Relaxed structures: Cu2MnGaTe4

Biaxial strain was applied to Cu2MnGaTe4 in the (001) plane. Positive strain is tensile. The atoms and the rest of the lattice relaxed, so that the only stress is the imposed one.

Cu2MnGaTe4 (I-4), -1.6% biaxial strain in the (001) plane, spin-polarized, relaxed in PBEsol:
{"group": "I-4", "cell": {"a": 5.844, "c": 12.255}, "sites": [["Cu", "2a", 0, 0, 0], ["Cu", "2d", 0, 0.5, 0.75], ["Ga", "2b", 0, 0, 0.5], ["Mn", "2c", 0, 0.5, 0.25], ["Te", "8g", 0.2365, 0.2479, 0.8746]]}

Cu2MnGaTe4 (I-4), -0.8% biaxial strain in the (001) plane, spin-polarized, relaxed in PBEsol:
{"group": "I-4", "cell": {"a": 5.891, "c": 12.122}, "sites": [["Cu", "2a", 0, 0, 0], ["Cu", "2d", 0, 0.5, 0.75], ["Ga", "2b", 0, 0, 0.5], ["Mn", "2c", 0, 0.5, 0.25], ["Te", "8g", 0.2366, 0.2481, 0.8743]]}

Cu2MnGaTe4 (I-4), +0.8% biaxial strain in the (001) plane, spin-polarized, relaxed in PBEsol:
{"group": "I-4", "cell": {"a": 5.986, "c": 11.849}, "sites": [["Cu", "2a", 0, 0, 0], ["Cu", "2d", 0, 0.5, 0.75], ["Ga", "2b", 0, 0, 0.5], ["Mn", "2c", 0, 0.5, 0.25], ["Te", "8g", 0.2369, 0.2485, 0.8738]]}

Cu2MnGaTe4 (I-4), +1.6% biaxial strain in the (001) plane, spin-polarized, relaxed in PBEsol:
{"group": "I-4", "cell": {"a": 6.034, "c": 11.71}, "sites": [["Cu", "2a", 0, 0, 0], ["Cu", "2d", 0, 0.5, 0.75], ["Ga", "2b", 0, 0, 0.5], ["Mn", "2c", 0, 0.5, 0.25], ["Te", "8g", 0.237, 0.2487, 0.8735]]}

Cu2MnGaTe4 (I-4), +1.6% biaxial strain in the (001) plane, other dimensions held, spin-polarized, relaxed in PBEsol:
{"group": "I-4", "cell": {"a": 6.034, "c": 11.987}, "sites": [["Cu", "2a", 0, 0, 0], ["Cu", "2d", 0, 0.5, 0.75], ["Ga", "2b", 0, 0, 0.5], ["Mn", "2c", 0, 0.5, 0.25], ["Te", "8g", 0.2368, 0.2488, 0.874]]}
